Relaxed structures: Be4CdZn3Te8

In Be4CdZn3Te8, every Te atom was replaced by S or Se. Each began in the structure of Be4CdZn3Te8, and the atoms and the lattice relaxed within its symmetry.

Be4CdZn3Te8 (P3m1), relaxed in PBEsol:
{"group": "P3m1", "cell": {"a": 4.14, "c": 27.601}, "sites": [["Be", "1b", "1/3", "2/3", 0.9991], ["Be", "1c", "2/3", "1/3", 0.3746], ["Be", "1c", "2/3", "1/3", 0.6201], ["Be", "1c", "2/3", "1/3", 0.8829], ["Cd", "1b", "1/3", "2/3", 0.7555], ["Te", "1b", "1/3", "2/3", 0.0871], ["Te", "1b", "1/3", "2/3", 0.3476], ["Te", "1b", "1/3", "2/3", 0.5934], ["Te", "1b", "1/3", "2/3", 0.8558], ["Te", "1c", "2/3", "1/3", 0.2172], ["Te", "1c", "2/3", "1/3", 0.4628], ["Te", "1c", "2/3", "1/3", 0.7079], ["Te", "1c", "2/3", "1/3", 0.9715], ["Zn", "1b", "1/3", "2/3", 0.2529], ["Zn", "1b", "1/3", "2/3", 0.4988], ["Zn", "1c", "2/3", "1/3", 0.1229]]}

Be4CdZn3S8 (P3m1), relaxed in PBEsol:
{"group": "P3m1", "cell": {"a": 3.622, "c": 24.258}, "sites": [["Be", "1b", "1/3", "2/3", 0.999], ["Be", "1c", "2/3", "1/3", 0.375], ["Be", "1c", "2/3", "1/3", 0.6193], ["Be", "1c", "2/3", "1/3", 0.8857], ["Cd", "1b", "1/3", "2/3", 0.7568], ["S", "1b", "1/3", "2/3", 0.0849], ["S", "1b", "1/3", "2/3", 0.3485], ["S", "1b", "1/3", "2/3", 0.5932], ["S", "1b", "1/3", "2/3", 0.859], ["S", "1c", "2/3", "1/3", 0.2164], ["S", "1c", "2/3", "1/3", 0.461], ["S", "1c", "2/3", "1/3", 0.7049], ["S", "1c", "2/3", "1/3", 0.9721], ["Zn", "1b", "1/3", "2/3", 0.2537], ["Zn", "1b", "1/3", "2/3", 0.4984], ["Zn", "1c", "2/3", "1/3", 0.1221]]}

Be4CdZn3Se8 (P3m1), relaxed in PBEsol:
{"group": "P3m1", "cell": {"a": 3.821, "c": 25.545}, "sites": [["Be", "1b", "1/3", "2/3", 0.9989], ["Be", "1c", "2/3", "1/3", 0.3749], ["Be", "1c", "2/3", "1/3", 0.6197], ["Be", "1c", "2/3", "1/3", 0.8846], ["Cd", "1b", "1/3", "2/3", 0.7563], ["Se", "1b", "1/3", "2/3", 0.0855], ["Se", "1b", "1/3", "2/3", 0.3483], ["Se", "1b", "1/3", "2/3", 0.5935], ["Se", "1b", "1/3", "2/3", 0.8578], ["Se", "1c", "2/3", "1/3", 0.2167], ["Se", "1c", "2/3", "1/3", 0.4617], ["Se", "1c", "2/3", "1/3", 0.706], ["Se", "1c", "2/3", "1/3", 0.9718], ["Zn", "1b", "1/3", "2/3", 0.2534], ["Zn", "1b", "1/3", "2/3", 0.4986], ["Zn", "1c", "2/3", "1/3", 0.1223]]}
